Relaxed structures: PtMn

Biaxial strain was applied to PtMn in the (100) plane. Positive strain is tensile. The atoms and the rest of the lattice relaxed, so that the only stress is the imposed one.

PtMn (P4/mmm), spin-polarized, relaxed in PBEsol:
{"group": "P4/mmm", "cell": {"a": 2.742, "c": 3.698}, "sites": [["Mn", "1a", 0, 0, 0], ["Pt", "1d", 0.5, 0.5, 0.5]]}

PtMn (P4/mmm), +1% biaxial strain in the (100) plane, spin-polarized, relaxed in PBEsol:
{"group": "Pmmm", "cell": {"a": 2.728, "b": 2.769, "c": 3.734}, "sites": [["Mn", "1a", 0, 0, 0], ["Pt", "1h", 0.5, 0.5, 0.5]]}

PtMn (P4/mmm), +1% biaxial strain in the (100) plane, spin-polarized, relaxed in r2SCAN:
{"group": "Pmmm", "cell": {"a": 2.822, "b": 2.87, "c": 3.697}, "sites": [["Mn", "1a", 0, 0, 0], ["Pt", "1h", 0.5, 0.5, 0.5]]}

PtMn (P4/mmm), +2% biaxial strain in the (100) plane, spin-polarized, relaxed in PBEsol:
{"group": "Pmmm", "cell": {"a": 2.715, "b": 2.797, "c": 3.771}, "sites": [["Mn", "1a", 0, 0, 0], ["Pt", "1h", 0.5, 0.5, 0.5]]}

PtMn (P4/mmm), +2% biaxial strain in the (100) plane, spin-polarized, relaxed in r2SCAN:
{"group": "Pmmm", "cell": {"a": 2.805, "b": 2.898, "c": 3.734}, "sites": [["Mn", "1a", 0, 0, 0], ["Pt", "1h", 0.5, 0.5, 0.5]]}

PtMn (P4/mmm), +3% biaxial strain in the (100) plane, spin-polarized, relaxed in PBEsol:
{"group": "Pmmm", "cell": {"a": 2.704, "b": 2.824, "c": 3.808}, "sites": [["Mn", "1a", 0, 0, 0], ["Pt", "1h", 0.5, 0.5, 0.5]]}

PtMn (P4/mmm), +3% biaxial strain in the (100) plane, spin-polarized, relaxed in r2SCAN:
{"group": "Pmmm", "cell": {"a": 2.79, "b": 2.926, "c": 3.77}, "sites": [["Mn", "1a", 0, 0, 0], ["Pt", "1h", 0.5, 0.5, 0.5]]}

PtMn (P4/mmm), +3% biaxial strain in the (100) plane, other dimensions held, spin-polarized, relaxed in PBEsol:
{"group": "Pmmm", "cell": {"a": 2.742, "b": 2.824, "c": 3.808}, "sites": [["Mn", "1a", 0, 0, 0], ["Pt", "1h", 0.5, 0.5, 0.5]]}

PtMn (P4/mmm), +3% biaxial strain in the (100) plane, other dimensions held, spin-polarized, relaxed in r2SCAN:
{"group": "Pmmm", "cell": {"a": 2.841, "b": 2.926, "c": 3.77}, "sites": [["Mn", "1a", 0, 0, 0], ["Pt", "1h", 0.5, 0.5, 0.5]]}
